Relaxed structures: Co4Pd

Films of Co4Pd with (10-11) faces were cut to different thicknesses. Each has the bulk's composition, and bare surfaces. Indices refer to the conventional cell of the ordered crystal (R-3m). On the cubic axes of the simpler crystal in which Co and Pd aren't told apart, (10-11) is of the type {733}. The in-plane lattice was held at the bulk's, and all atoms relaxed.

The (10-11) surface of Co4Pd (R-3m), 4.4 Å film, spin-polarized, relaxed in PBEsol:
10
Lattice="10.3344 0 0 -0.3118 2.5195 0 0 0 16.9689" pbc="T T F"
Co 7.74 2.237 6.786
Co 3.966 0.491 7.158
Pd 10.022 1.24 7.28
Co 5.732 1.988 7.808
Co 1.906 0.236 8.188
Co 7.805 0.966 8.781
Co 3.667 1.733 9.16
Pd 9.711 2.481 9.689
Co 5.745 0.711 9.81
Co 1.659 1.484 10.182

The (10-11) surface of Co4Pd (R-3m), 4.4 Å film, spin-polarized, relaxed in r2SCAN:
10
Lattice="10.4241 -0.0024 0 -0.3151 2.5461 0 0 0 16.9689" pbc="T T F"
Co 7.839 2.263 6.754
Co 4.061 0.503 7.14
Pd 10.135 1.254 7.266
Co 5.814 2.012 7.825
Co 1.926 0.238 8.207
Co 7.869 0.974 8.762
Co 3.665 1.746 9.144
Pd 9.768 2.502 9.703
Co 5.734 0.71 9.829
Co 1.641 1.496 10.214

The (10-11) surface of Co4Pd (R-3m), 6.6 Å film, spin-polarized, relaxed in PBEsol:
15
Lattice="10.3344 0 0 -0.3118 2.5195 0 0 0 19.1619" pbc="T T F"
Co 7.743 2.237 6.765
Co 3.986 0.493 7.194
Pd 10.065 1.246 7.198
Co 5.733 1.989 7.861
Co 1.929 0.239 8.247
Co 7.788 0.964 8.757
Co 3.63 1.728 9.185
Pd 9.711 2.481 9.581
Co 5.769 0.714 9.977
Co 1.611 1.478 10.405
Co 7.47 2.204 10.915
Co 3.665 0.454 11.301
Pd 9.668 1.197 11.964
Co 5.413 1.949 11.968
Co 1.655 0.205 12.397

The (10-11) surface of Co4Pd (R-3m), 6.6 Å film, spin-polarized, relaxed in r2SCAN:
15
Lattice="10.4241 -0.0024 0 -0.3151 2.5461 0 0 0 19.1619" pbc="T T F"
Co 7.845 2.263 6.75
Co 4.056 0.502 7.183
Pd 10.197 1.262 7.164
Co 5.795 2.01 7.869
Co 1.95 0.241 8.244
Co 7.876 0.975 8.743
Co 3.661 1.746 9.18
Pd 9.794 2.505 9.581
Co 5.819 0.72 9.982
Co 1.604 1.491 10.419
Co 7.53 2.225 10.918
Co 3.685 0.456 11.293
Pd 9.707 1.201 11.998
Co 5.424 1.964 11.979
Co 1.635 0.202 12.412

The (10-11) surface of Co4Pd (R-3m), 8.8 Å film, spin-polarized, relaxed in PBEsol:
20
Lattice="10.3344 0 0 -0.3118 2.5195 0 0 0 21.3549" pbc="T T F"
Co 7.752 2.239 6.781
Co 4.004 0.496 7.222
Pd 10.09 1.249 7.156
Co 5.745 1.99 7.912
Co 1.948 0.241 8.294
Co 7.8 0.965 8.76
Co 3.642 1.73 9.212
Pd 9.735 2.484 9.518
Co 5.76 0.713 10.012
Co 1.631 1.481 10.436
Co 7.456 2.202 10.919
Co 3.638 0.45 11.343
Pd 9.686 1.199 11.837
Co 5.445 1.953 12.143
Co 1.599 0.198 12.595
Co 7.45 0.922 13.061
Co 3.342 1.693 13.443
Co 5.395 0.668 14.132
Pd 9.331 2.434 14.199
Co 1.335 1.444 14.574

The (10-11) surface of Co4Pd (R-3m), 8.8 Å film, spin-polarized, relaxed in r2SCAN:
20
Lattice="10.4241 -0.0024 0 -0.3151 2.5461 0 0 0 21.3549" pbc="T T F"
Co 7.847 2.264 6.77
Pd 10.213 1.264 7.104
Co 4.075 0.504 7.184
Co 5.804 2.011 7.899
Co 1.971 0.244 8.262
Co 7.884 0.976 8.76
Co 3.671 1.747 9.186
Pd 9.827 2.509 9.496
Co 5.8 0.718 10.015
Co 1.634 1.495 10.431
Co 7.531 2.225 10.923
Co 3.681 0.456 11.34
Pd 9.762 1.208 11.859
Co 5.494 1.972 12.169
Co 1.596 0.198 12.595
Co 7.509 0.929 13.093
Co 3.362 1.709 13.456
Co 5.405 0.669 14.171
Pd 9.376 2.453 14.251
Co 1.318 1.456 14.585
